Relaxed structures: Rb2MgCdF6

Biaxial strain was applied to Rb2MgCdF6 in the (001) plane. Positive strain is tensile. The atoms and the rest of the lattice relaxed, so that the only stress is the imposed one.

Rb2MgCdF6 (Fm-3m), -2% biaxial strain in the (001) plane, relaxed in HSE06 (VASP):
{"group": "I4/mmm", "cell": {"a": 5.897, "c": 8.631}, "sites": [["Cd", "2b", 0, 0, 0.5], ["F", "4e", 0, 0, 0.2358], ["F", "8h", 0.236, 0.236, 0], ["Mg", "2a", 0, 0, 0], ["Rb", "4d", 0, 0.5, 0.25]]}

Rb2MgCdF6 (Fm-3m), -2% biaxial strain in the (001) plane, relaxed in PBEsol (Quantum ESPRESSO):
{"group": "I4/mmm", "cell": {"a": 5.859, "c": 8.57}, "sites": [["Cd", "2b", 0, 0, 0.5], ["F", "4e", 0, 0, 0.2363], ["F", "8h", 0.2366, 0.2366, 0], ["Mg", "2a", 0, 0, 0], ["Rb", "4d", 0, 0.5, 0.25]]}

Rb2MgCdF6 (Fm-3m), -2% biaxial strain in the (001) plane, relaxed in r2SCAN (VASP):
{"group": "I4/mmm", "cell": {"a": 5.855, "c": 8.56}, "sites": [["Cd", "2b", 0, 0, 0.5], ["F", "4e", 0, 0, 0.2353], ["F", "8h", 0.2355, 0.2355, 0], ["Mg", "2a", 0, 0, 0], ["Rb", "4d", 0, 0.5, 0.25]]}

Rb2MgCdF6 (Fm-3m), -1% biaxial strain in the (001) plane, relaxed in HSE06 (VASP):
{"group": "I4/mmm", "cell": {"a": 5.958, "c": 8.567}, "sites": [["Cd", "2b", 0, 0, 0.5], ["F", "4e", 0, 0, 0.2359], ["F", "8h", 0.2361, 0.2361, 0], ["Mg", "2a", 0, 0, 0], ["Rb", "4d", 0, 0.5, 0.25]]}

Rb2MgCdF6 (Fm-3m), -1% biaxial strain in the (001) plane, relaxed in PBEsol (Quantum ESPRESSO):
{"group": "I4/mmm", "cell": {"a": 5.919, "c": 8.511}, "sites": [["Cd", "2b", 0, 0, 0.5], ["F", "4e", 0, 0, 0.2365], ["F", "8h", 0.2367, 0.2367, 0], ["Mg", "2a", 0, 0, 0], ["Rb", "4d", 0, 0.5, 0.25]]}

Rb2MgCdF6 (Fm-3m), -1% biaxial strain in the (001) plane, relaxed in r2SCAN (VASP):
{"group": "I4/mmm", "cell": {"a": 5.915, "c": 8.503}, "sites": [["Cd", "2b", 0, 0, 0.5], ["F", "4e", 0, 0, 0.2355], ["F", "8h", 0.2356, 0.2356, 0], ["Mg", "2a", 0, 0, 0], ["Rb", "4d", 0, 0.5, 0.25]]}

Rb2MgCdF6 (Fm-3m), +1% biaxial strain in the (001) plane, relaxed in HSE06 (VASP):
{"group": "I4/mmm", "cell": {"a": 6.078, "c": 8.456}, "sites": [["Cd", "2b", 0, 0, 0.5], ["F", "4e", 0, 0, 0.2362], ["F", "8h", 0.2361, 0.2361, 0], ["Mg", "2a", 0, 0, 0], ["Rb", "4d", 0, 0.5, 0.25]]}

Rb2MgCdF6 (Fm-3m), +1% biaxial strain in the (001) plane, relaxed in PBEsol (Quantum ESPRESSO):
{"group": "I4/mmm", "cell": {"a": 6.039, "c": 8.403}, "sites": [["Cd", "2b", 0, 0, 0.5], ["F", "4e", 0, 0, 0.2369], ["F", "8h", 0.2368, 0.2368, 0], ["Mg", "2a", 0, 0, 0], ["Rb", "4d", 0, 0.5, 0.25]]}

Rb2MgCdF6 (Fm-3m), +1% biaxial strain in the (001) plane, relaxed in r2SCAN (VASP):
{"group": "I4/mmm", "cell": {"a": 6.034, "c": 8.398}, "sites": [["Cd", "2b", 0, 0, 0.5], ["F", "4e", 0, 0, 0.2358], ["F", "8h", 0.2357, 0.2357, 0], ["Mg", "2a", 0, 0, 0], ["Rb", "4d", 0, 0.5, 0.25]]}

Rb2MgCdF6 (Fm-3m), +2% biaxial strain in the (001) plane, relaxed in HSE06 (VASP):
{"group": "I4/mmm", "cell": {"a": 6.138, "c": 8.405}, "sites": [["Cd", "2b", 0, 0, 0.5], ["F", "4e", 0, 0, 0.2364], ["F", "8h", 0.2361, 0.2361, 0], ["Mg", "2a", 0, 0, 0], ["Rb", "4d", 0, 0.5, 0.25]]}

Rb2MgCdF6 (Fm-3m), +2% biaxial strain in the (001) plane, relaxed in PBEsol (Quantum ESPRESSO):
{"group": "I4/mmm", "cell": {"a": 6.098, "c": 8.354}, "sites": [["Cd", "2b", 0, 0, 0.5], ["F", "4e", 0, 0, 0.2371], ["F", "8h", 0.2368, 0.2368, 0], ["Mg", "2a", 0, 0, 0], ["Rb", "4d", 0, 0.5, 0.25]]}

Rb2MgCdF6 (Fm-3m), +2% biaxial strain in the (001) plane, relaxed in r2SCAN (VASP):
{"group": "I4/mmm", "cell": {"a": 6.094, "c": 8.349}, "sites": [["Cd", "2b", 0, 0, 0.5], ["F", "4e", 0, 0, 0.236], ["F", "8h", 0.2357, 0.2357, 0], ["Mg", "2a", 0, 0, 0], ["Rb", "4d", 0, 0.5, 0.25]]}

Rb2MgCdF6 (Fm-3m), +2% biaxial strain in the (001) plane, other dimensions held, relaxed in HSE06 (VASP):
{"group": "I4/mmm", "cell": {"a": 6.138, "c": 8.51}, "sites": [["Cd", "2b", 0, 0, 0.5], ["F", "4e", 0, 0, 0.2364], ["F", "8h", 0.2362, 0.2362, 0], ["Mg", "2a", 0, 0, 0], ["Rb", "4d", 0, 0.5, 0.25]]}

Rb2MgCdF6 (Fm-3m), +2% biaxial strain in the (001) plane, other dimensions held, relaxed in PBEsol (Quantum ESPRESSO):
{"group": "I4/mmm", "cell": {"a": 6.098, "c": 8.455}, "sites": [["Cd", "2b", 0, 0, 0.5], ["F", "4e", 0, 0, 0.2371], ["F", "8h", 0.2369, 0.2369, 0], ["Mg", "2a", 0, 0, 0], ["Rb", "4d", 0, 0.5, 0.25]]}

Rb2MgCdF6 (Fm-3m), +2% biaxial strain in the (001) plane, other dimensions held, relaxed in r2SCAN (VASP):
{"group": "I4/mmm", "cell": {"a": 6.094, "c": 8.449}, "sites": [["Cd", "2b", 0, 0, 0.5], ["F", "4e", 0, 0, 0.236], ["F", "8h", 0.2358, 0.2358, 0], ["Mg", "2a", 0, 0, 0], ["Rb", "4d", 0, 0.5, 0.25]]}
